Orthorhombic CoMg2Zn2O5 from first principles

CoMg2Zn2O5 was built from CoZn4O5 (Immm; itself made from ZnO by substitution) by replacing 50% of the Zn by Mg in an ordered pattern.

The geometry is from PBE (VASP, 520 eV cutoff) under symmetry constraints. Single-point runs followed with LAK (VASP). Values from the machine-learned potential MACE-MPA-0 follow a separate relaxation.

Computing times, on virtual CPUs of a shared server
Method | k-points | One run
PBE (VASP) | 10×10×10 | 3.2 min on 8 CPUs
LAK (VASP) | 10×10×10 | 19 min on 16 CPUs
MACE-MPA-0 | n/a | under 1 s on 1 CPU
One run is the wall time to compute the 10-atom cell from scratch, at fixed geometry with those k-points, plus any analysis of its bands, orbitals and charges, which differs between methods.

The density of states is a broadened average over interpolated bands, and can be 20% or more from the value at the Fermi level itself. The orbitals' densities at the program's own Fermi level add up to more than the PBE density of states. Two such values in three are over 10% too low, and some by half. PBE often misses the gap of magnetic compounds like this one. The spins were started parallel, and another order may lie lower.

Property | Method and value
Formation energy (eV/atom) | PBE gives −1.716
Spin moment per atom (μB) | PBE gives 0.30, LAK gives 0.30
Volume per atom (Å³) | PBE gives 9.84, MACE-MPA-0 gives 10.00
Bulk modulus (GPa) | MACE-MPA-0 gives 156
Density of states within 0.4 eV of E_F (states/eV per atom) | PBE gives 0.31, LAK gives 0.20

It has no band gap in PBE, and the states at the Fermi level are mainly Co d.

At 0 K, MACE-MPA-0 finds no imaginary vibration in a supercell of 80 atoms. Its PBE energy of mixing from CoZn4O5 and CoMg4O5 in the Immm structure is −3 meV/atom.

The crystal is orthorhombic (Imm2). Its primitive cell in POSCAR format:
CoMg2Zn2O5
1.0
-3.0155 0 0
0 4.2924 0
1.5078 -2.1462 -7.6011
O Co Mg Zn
5 1 2 2
Direct
0.4012 0.9012 0.8024
0.8002 0.3002 0.6005
0.1998 0.6998 0.3995
0.6028 0.1028 0.2056
0.9969 0.4969 0.9938
0.0009 0.0009 0.0018
0.4 0.4 0.8
0.2005 0.2005 0.401
0.7998 0.7998 0.5996
0.5979 0.5979 0.1958